Computed properties of Ta3Ti3Ge2 (R-3)

This crystal was derived from Nb3Ge (Pm-3n) by replacing Nb by Ti, then making a 2 + 2 superlattice of Ti and Ta (111) planes.

Method
r2SCAN: meta-GGA DFT (VASP), gave the structure
PBEsol: plane-wave DFT (VASP), relaxed for itself
PET-MAD-S 1.6: machine-learned potential, relaxed for itself

Computing times, on virtual CPUs of a shared AMD EPYC server
Method | k-points | One run
r2SCAN (VASP) | 6×6×6 | not given
r2SCAN (GPAW) | 6×6×6 | 19 min on 8 CPUs
PBEsol (VASP) | 6×6×6 | not given
PET-MAD-S 1.6 | n/a | under 1 s on 1 CPU
One run is the wall time to compute the 16-atom cell from scratch, at fixed geometry with those k-points, plus any analysis of its bands, orbitals and charges, which differs between methods.

The density of states is a broadened average over interpolated bands, and can be 20% or more from the value at the Fermi level itself.

Structure
The crystal is trigonal (R-3). Its primitive cell in POSCAR format:
Ta3Ti3Ge2
1.0
0 -4.1562 -5.8892
3.5994 -6.2343 0
-3.5994 -6.2343 0
Ge Ta Ti
4 6 6
Direct
0 0 0
0.5 0.5 0.5
0.7571 0.7476 0.7476
0.2429 0.2524 0.2524
0.6251 0.1283 0.8751
0.3749 0.8717 0.1249
0.3749 0.1249 0.6284
0.6251 0.8751 0.3716
0.3749 0.6284 0.8717
0.6251 0.3716 0.1283
0.1254 0.6202 0.3719
0.8746 0.3798 0.6281
0.8746 0.6281 0.1175
0.1254 0.3719 0.8825
0.8746 0.1175 0.3798
0.1254 0.8825 0.6202

Properties
Property | Method and value
Formation energy (eV/atom) | r2SCAN gives −0.309, PBEsol gives −0.330, PET-MAD-S 1.6 gives −0.334
Volume per atom (Å³) | r2SCAN gives 16.52, PBEsol gives 16.12, PET-MAD-S 1.6 gives 16.41
Bulk modulus (GPa) | PET-MAD-S 1.6 gives 134
Density of states within 0.4 eV of E_F (states/eV per atom) | r2SCAN gives 1.12, PBEsol gives 1.20

It has no band gap in r2SCAN, and the states at the Fermi level are mainly Ti d and Ta d.

Stability
At 0 K, PET-MAD-S 1.6 finds no imaginary vibration at the zone centre.